RhNi3Se8 (P-3m1)

The starting structure is a calculated one from the Alexandria database (agm006022881).

Our DFT code relaxed the cell in r2SCAN+D3(BJ), with our DFT code's soft PAW datasets, plane waves to 500 eV, Gaussian smearing of 0.1 eV. That geometry also served for the hybrid HSE06+D3(BJ) (our DFT code) and optB86b-vdW (VASP). A copy was also relaxed with rVV10 (our DFT code).

Computing times, on virtual CPUs of a shared AMD EPYC server
Method | k-points | One run
r2SCAN+D3(BJ) (our DFT code) | 5×5×7 | 74 s on 1 CPU
r2SCAN+D3(BJ) (VASP) | 5×5×7 | not given
rVV10 (our DFT code) | 5×5×7 | 59 s on 1 CPU
optB86b-vdW (VASP) | 5×5×7 | not given
r2SCAN-L (VASP) | 5×5×7 | not given
r2SCAN+rVV10 (our DFT code) | 5×5×7 | 67 s on 2 CPUs
HSE06+D3(BJ) (our DFT code) | 5×5×7 | 63 s on 8 CPUs
PBEsol+DMFT (w2dynamics) | 8×6×6 | not given
One run is the wall time to compute the 12-atom cell from scratch, at fixed geometry with those k-points, plus any analysis of its bands, orbitals and charges, which differs between methods. DMFT's k-points and times are for primitive cells, which can have fewer atoms, and one run covers its bands and all the iterations of its loop.

The properties listed below are for a state with no moment on Ni. HSE06+D3(BJ) tends to make a metal's bands too wide and its moments too large, so a GGA is often nearer to measurement. The density of states is a broadened average over interpolated bands, and can be 20% or more from the value at the Fermi level itself.

Trigonal, P-3m1 (No. 164), with a = 7.163 Å, c = 4.953 Å
Ni 3e (0, 1/2, 0)
Se 2d (2/3, 1/3, 0.234), 6i (0.1704, 0.3408, 0.252)
Rh 1a (0, 0, 0)

At 0 K, rVV10 finds no imaginary vibration at the zone centre.

Property | Method and value
Formation energy (eV/atom) | r2SCAN+D3(BJ) gives −0.380, rVV10 gives −0.289
Volume per atom (Å³) | r2SCAN+D3(BJ) gives 18.34, rVV10 gives 19.44
Bulk modulus (GPa) | rVV10 gives 59
Density of states within 0.4 eV of E_F (states/eV per atom) | r2SCAN+D3(BJ) gives 0.37, HSE06+D3(BJ) gives 0.22, rVV10 gives 0.47, optB86b-vdW gives 0.44
Shear modulus (GPa) | rVV10 gives 25
Highest phonon at Γ (cm⁻¹) | rVV10 gives 250

It has no band gap in r2SCAN+D3(BJ), and the states at the Fermi level are mainly Se p and Ni d. It has none in HSE06+D3(BJ) either. Dynamical mean-field theory (PBEsol+DMFT in w2dynamics; U = 8.5 eV and J = 0.93 eV on Ni d; U = 4.5 eV and J = 0.67 eV on Rh d; a static U of 3 eV on Se p) describes the paramagnet at 600 K. Such results depend on U and J, and some true Mott insulators stay metals. The paramagnet is a Fermi liquid. It has a mass enhancement of 1.1 and no large unscreened d moment.